Relaxed structures: InGa2N3

In InGa2N3, one In atom in 4 (site 2 of 2) was replaced by Al or Cd. All runs used one cell of 24 atoms, in which the atoms and the lattice relaxed.

InGa2N3 (R3), relaxed in PBE (VASP):
{"group": "R3", "cell": {"a": 5.787, "c": 16.308}, "sites": [["Ga", "3a", 0, 0, 0.0012], ["Ga", "9b", 0.0074, 0.672, 0.833], ["In", "3a", 0, 0, 0.3373], ["In", "3a", 0, 0, 0.6638], ["N", "3a", 0, 0, 0.2043], ["N", "3a", 0, 0, 0.5304], ["N", "3a", 0, 0, 0.8758], ["N", "9b", 0.0255, 0.6722, 0.7128]]}

InGa2N3 (R3), relaxed in LAK (VASP):
{"group": "R3", "cell": {"a": 5.8, "c": 16.301}, "sites": [["Ga", "3a", 0, 0, 0.9987], ["Ga", "9b", 0.0029, 0.6615, 0.5005], ["In", "3a", 0, 0, 0.3361], ["In", "3a", 0, 0, 0.6621], ["N", "3a", 0, 0, 0.1245], ["N", "3a", 0, 0, 0.4698], ["N", "3a", 0, 0, 0.7955], ["N", "9b", 0.0057, 0.6925, 0.954]]}

Al substituting for In (site 2 of 2) in InGa2N3 (R3), 1 in 4, relaxed in PBE (VASP):
24
Lattice="-5.7195 0 0 2.8597 -4.9532 0 2.8597 -1.6511 10.7323" pbc="T T T"
In -2.86 -1.651 0.003
Ga 0 0 -0.001
N 0 -3.302 1.888
N 2.86 -4.953 2.006
N -2.86 -1.651 2.162
Ga 0.943 -4.904 2.636
Ga -1.859 -3.318 2.636
Ga 0.915 -1.684 2.636
N 0.891 -4.819 4.595
N -1.759 -3.315 4.595
N 0.869 -1.772 4.595
In -2.86 -1.651 5.319
In 2.86 -4.953 5.357
Ga 0 -3.302 5.376
N 0 -3.302 7.434
N 2.86 -4.953 7.513
N -2.86 -1.651 7.499
Ga 0.96 -4.97 8.102
Ga -1.925 -3.3 8.102
Ga 0.964 -1.637 8.102
N 3.862 -6.452 10.073
N 1.061 -5.072 10.073
N 3.657 -3.336 10.073
Al 2.86 -4.953 10.696

Cd substituting for In (site 2 of 2) in InGa2N3 (R3), 1 in 4, relaxed in PBE (VASP):
24
Lattice="-5.7747 0 0 2.8874 -5.0011 0 2.8874 -1.667 10.9479" pbc="T T T"
Ga 0 0 0.002
In -2.887 -1.667 0.073
N 2.887 -5.001 2.038
N 0 -3.334 2.18
N -2.887 -1.667 2.24
Ga 0.967 -4.954 2.748
Ga -1.886 -3.362 2.748
Ga 0.919 -1.687 2.748
N 0.926 -4.878 4.717
N -1.8 -3.365 4.717
N 0.874 -1.76 4.717
Ga 0 -3.334 5.445
In -2.887 -1.667 5.41
In 2.887 -5.001 5.535
N 0 -3.334 7.49
N -2.887 -1.667 7.575
N 2.887 -5.001 7.71
Ga 0.92 -5.009 8.215
Ga -1.911 -3.294 8.215
Ga 0.991 -1.699 8.215
N 0.808 -5.097 10.156
N -1.931 -3.152 10.156
N 1.123 -1.753 10.156
Cd 2.887 -5.001 10.906

Cd substituting for In (site 2 of 2) in InGa2N3 (R3), 1 in 4, relaxed in LAK (VASP):
24
Lattice="-5.792 0 0 2.896 -5.016 0 2.896 -1.672 10.9374" pbc="T T T"
In -2.896 -1.672 0.07
N 2.896 -5.016 2.038
N 0 -3.344 2.182
N -2.896 -1.672 2.242
Ga 0.968 -4.966 2.747
Ga -1.889 -3.372 2.747
Ga 0.92 -1.695 2.747
N 0.929 -4.89 4.716
N -1.803 -3.375 4.716
N 0.874 -1.767 4.716
Ga 0 -3.344 5.443
In -2.896 -1.672 5.392
In 2.896 -5.016 5.524
N 0 -3.344 7.488
N -2.896 -1.672 7.564
N 2.896 -5.016 7.706
Ga 0.921 -5.029 8.209
Ga -1.919 -3.299 8.209
Ga 0.999 -1.704 8.209
N 0.798 -5.112 10.147
N -1.93 -3.152 10.147
N 1.132 -1.769 10.147
Cd 2.896 -5.016 10.882
Ga -2.896 -1.672 10.933
